Trigonal Rb2SCl3I3 from first principles

This crystal was built from Cs2TeCl3I3 (R3m; itself made from Cs2SnI6 by substitution) by replacing Cs by Rb, then replacing Te by S.

How was it computed?
VASP relaxed the cell in PBEsol, with PBE PAW potentials (S, Cl, Rb_sv, I), a 450 eV cutoff, Gaussian smearing of 0.1 eV.

Computing times, on virtual CPUs of a shared server
Method | k-points | One run
PBEsol (VASP) | 5×5×5 | 2.8 min on 2 CPUs
One run is the wall time to compute the 9-atom cell from scratch, at fixed geometry with those k-points, plus any analysis of its bands, orbitals and charges, which differs between methods.

A machine-learned potential finds that this structure, once disturbed, distorts and gains at least 6 meV per atom. Spin-orbit coupling is left out of the properties listed below, though the crystal holds I. The formation energy's elemental references include the I2 molecule and the S8 molecule.

Where are the atoms?
data_Rb2SCl3I3
_symmetry_space_group_name_H-M 'R3m'
_symmetry_Int_Tables_number 160
_cell_length_a 7.611
_cell_length_b 7.611
_cell_length_c 17.997
_cell_angle_alpha 90
_cell_angle_beta 90
_cell_angle_gamma 120
loop_
_atom_site_label
_atom_site_fract_x
_atom_site_fract_y
_atom_site_fract_z
Cl1 0.5212 0.0425 0.252
S1 0 0 0.9957
I1 0.1653 0.3305 0.0806
Rb1 0 0 0.758
Rb2 0 0 0.2485

S has 3 Cl at 2.37 and 3 I at 2.66 Å.

What does the calculation predict?
Band gap (eV): PBEsol gives 0.99
Formation energy (eV/atom): PBEsol gives −0.922
Volume per atom (Å³): PBEsol gives 33.44
Harmonic-mean electron mass (m_e): PBEsol gives 0.398
Harmonic-mean hole mass (m_e): PBEsol gives 0.82

In PBEsol the gap is indirect; the valence edge is mainly I p. The machine-learned potential SevenNet-0 has no result, as it relaxes the crystal to another structure.